Relaxed structures: BaSbCl

Films of BaSbCl with (010) faces were cut to different thicknesses. Each has the bulk's composition, and bare surfaces. Indices refer to the conventional cell of the ordered crystal (Cc). The in-plane lattice was held at the bulk's, and all atoms relaxed.

The (010) surface of BaSbCl (Cc), 5.3 Å film, relaxed in PBE (Quantum ESPRESSO) (doubtful: the cells may differ in a second way, such as a distortion that only some of them made, so their differences needn't come from the stated change):
12
Lattice="10.0324 0.0227 0 -4.7415 8.5886 0 0 0 17.03" pbc="T T F"
Cl 6.613 4.588 5.336
Ba 6.524 1.89 6.644
Cl 3.684 3.187 7.214
Sb -0.381 7.777 7.251
Ba 5.204 5.789 7.605
Sb 1.889 6.92 8.388
Sb -0.756 2.614 8.641
Ba 2.559 1.483 9.425
Sb 7.006 3.494 9.779
Cl -3.702 7.47 9.816
Ba -0.863 6.173 10.386
Cl 3.968 0.282 11.694
